Na2Mg2PBi (P4mm)

This crystal was derived from K2Mg2PBi (P4mm) by replacing K by Na.

r2SCAN: meta-GGA DFT (VASP), gave the structure
PBEsol: plane-wave DFT (VASP), relaxed for itself
PET-MAD-S 1.6: machine-learned potential, relaxed for itself
B3PW91: hybrid DFT (VASP), at the r2SCAN geometry

Computing times, on virtual CPUs of a shared Intel Xeon server
Method | k-points | One run
r2SCAN (VASP) | 5×5×3 | 56 s on 1 CPU
PBEsol (VASP) | 5×5×3 | 20 s on 1 CPU
r2SCAN+D4 (VASP) | 5×5×3 | 72 s on 1 CPU
B3PW91 (VASP) | 3×3×2 | 81 s on 1 CPU
HSE06 (VASP) | 3×3×2 | 63 s on 1 CPU
PET-MAD-S 1.6 | n/a | under 1 s on 1 CPU
One run is the wall time to compute the 6-atom cell from scratch, at fixed geometry with those k-points, plus any analysis of its bands, orbitals and charges, which differs between methods.

Spin-orbit coupling is left out of the properties listed below, though the crystal holds Bi. The formation energy's elemental references include orthorhombic P. B3PW91 is Becke's global hybrid of three parameters, with PW91 correlation.

Tetragonal, P4mm (No. 99), with a = 4.503 Å, c = 7.351 Å
Mg 2c (0, 1/2, 0.674)
P 1b (1/2, 1/2, 0.865)
Na 1a (0, 0, 0.007), 1b (1/2, 1/2, 0.276)
Bi 1a (0, 0, 0.426)

Property | Method and value
Band gap (eV) | r2SCAN gives 0.92, PBEsol gives 0.34, B3PW91 gives 1.48
Formation energy (eV/atom) | r2SCAN gives −0.605, PBEsol gives −0.470, PET-MAD-S 1.6 gives −0.618
Volume per atom (Å³) | r2SCAN gives 24.84, PBEsol gives 24.72, PET-MAD-S 1.6 gives 24.88
Bulk modulus (GPa) | PBEsol gives 32
Harmonic-mean electron mass (m_e) | r2SCAN gives 0.171, PBEsol gives 0.085
Shear modulus (GPa) | PBEsol gives 18
Debye temperature from elasticity (K) | PBEsol gives 249
Highest TO phonon at Γ (cm⁻¹) | PBEsol gives 306, PET-MAD-S 1.6 gives 316

In r2SCAN the valence edge is mainly Bi p.

At 0 K, PBEsol finds no imaginary vibration at the zone centre, though PET-MAD-S 1.6 finds almost no stiffness against one strain.